Relaxed structures: GaAlAsSb

The amount of Ge in GaAlAsSb was varied, by putting it in place of one Ga atom (site 2 of 2) in cells of 32 and 16 atoms. In each cell the atoms and the lattice relaxed.

GaAlAsSb (Pm), relaxed in r2SCAN (VASP):
{"group": "Pm", "cell": {"a": 6.874, "b": 4.175, "c": 7.221, "beta": 90.01}, "sites": [["Al", "1a", 0.9862, 0, 0.3485], ["Al", "1b", 0.0146, 0.5, 0.817], ["As", "1a", 0.1255, 0, 0.6624], ["As", "1a", 0.6252, 0, 0.3383], ["Ga", "1a", 0.4865, 0, 0.6533], ["Ga", "1b", 0.5107, 0.5, 0.181], ["Sb", "1b", 0.1256, 0.5, 0.1695], ["Sb", "1b", 0.626, 0.5, 0.8299]]}

Ge substituting for Ga (site 2 of 2) in GaAlAsSb (Pm), 12.5% Ge, relaxed in r2SCAN (VASP):
32
Lattice="-6.8811 0 7.2435 6.8987 0 7.2601 -6.8899 8.3408 -0.0083" pbc="T T T"
Sb -2.577 2.102 1.232
As 0.827 0 2.434
Ga -3.549 4.177 2.529
Al -0.09 0 4.732
Al -6.984 4.169 4.717
Al -0.094 4.172 4.726
As -2.572 0 4.781
As -2.577 4.172 4.798
As 4.334 0 4.858
Ga -3.369 2.075 5.912
Ga -3.367 6.237 5.949
Ga -10.259 6.266 5.903
Sb -6.014 2.09 6.017
Sb 0.872 2.088 6.024
Ga 3.523 2.104 5.957
Sb -6.018 6.253 6.015
Sb -2.546 2.112 8.448
Sb -9.435 6.229 8.44
Sb -2.568 6.239 8.484
Al -6.791 2.103 8.557
Al 0.126 2.08 8.578
Al 0.099 6.238 8.565
Al -6.764 6.261 8.57
As 0.877 0 9.71
As -6.023 4.171 9.697
As 0.867 4.17 9.705
Ge -3.509 0 9.77
Ga 3.37 0 9.762
Ga -3.541 4.163 9.781
Al -0.063 0 11.988
As -2.568 4.169 12.049
Sb -6.005 6.251 13.269

Ge substituting for Ga (site 2 of 2) in GaAlAsSb (Pm), 12.5% Ge, relaxed in PBE (GPAW):
32
Lattice="-6.9441 0 7.3249 6.9599 0 7.3399 -6.952 8.4437 -0.0075" pbc="T T T"
Sb -2.592 2.125 1.245
As 0.839 0 2.461
Ga -3.575 4.223 2.553
As -2.586 0 4.838
Al -0.079 0 4.792
Al -7.04 4.22 4.777
Al -0.088 4.224 4.784
As 4.369 0 4.902
As -2.594 4.221 4.858
Ga -3.406 2.099 5.984
Ga 3.549 2.129 6.028
Ga -10.358 6.345 5.977
Ga -3.403 6.314 6.021
Sb -6.081 2.114 6.083
Sb 0.869 2.115 6.092
Sb -6.083 6.329 6.084
Sb -2.571 2.14 8.545
Sb -9.523 6.304 8.538
Al -6.85 2.128 8.649
Sb -2.584 6.319 8.577
Al 0.12 2.105 8.669
Al -6.832 6.339 8.661
Al 0.102 6.316 8.656
As 0.875 0 9.814
As -6.088 4.225 9.803
As 0.864 4.219 9.811
Ge -3.533 0 9.869
Ga 3.406 0 9.864
Ga -3.567 4.221 9.886
Al -0.063 0 12.122
As -2.586 4.223 12.19
Sb -6.073 6.33 13.415

Ge substituting for Ga (site 2 of 2) in GaAlAsSb (Pm), 25% Ge, relaxed in r2SCAN (VASP):
16
Lattice="-6.8946 4.1887 0.0003 6.8946 4.1887 -0.0003 0.0003 -4.1887 -7.2494" pbc="T T T"
Sb 4.335 2.037 -6.046
Sb -2.559 2.152 -6.046
Al 0.109 -2.094 -5.93
Al 0.109 2.094 -5.93
As 0.845 0 -4.796
As 0.833 4.189 -4.801
Ge -3.509 0 -4.742
Ga 3.328 0 -4.71
Al -0.086 0 -2.509
Al -0.102 4.189 -2.518
As -2.587 4.189 -2.446
As 4.331 4.189 -2.403
Ga -3.383 2.103 -1.331
Ga 3.512 2.086 -1.331
Sb 0.864 2.1 -1.228
Sb 0.864 6.277 -1.228

Ge substituting for Ga (site 2 of 2) in GaAlAsSb (Pm), 25% Ge, relaxed in PBE (GPAW):
16
Lattice="-6.9581 4.2378 0.0005 6.9581 4.2378 -0.0005 0.0005 -4.2378 -7.3304" pbc="T T T"
Sb 4.379 2.065 -6.112
Sb -2.58 2.173 -6.111
Al 0.109 -2.119 -6.002
Al 0.109 2.119 -6.002
As 0.844 0 -4.854
As 0.841 4.238 -4.857
Ge -3.532 0 -4.797
Ga 3.366 0 -4.768
Al -0.083 0 -2.535
As -2.601 4.238 -2.47
Al -0.092 4.238 -2.543
As 4.372 4.238 -2.429
Ga -3.421 2.13 -1.337
Ga 3.538 2.108 -1.338
Sb 0.86 2.123 -1.243
Sb 0.86 6.353 -1.243
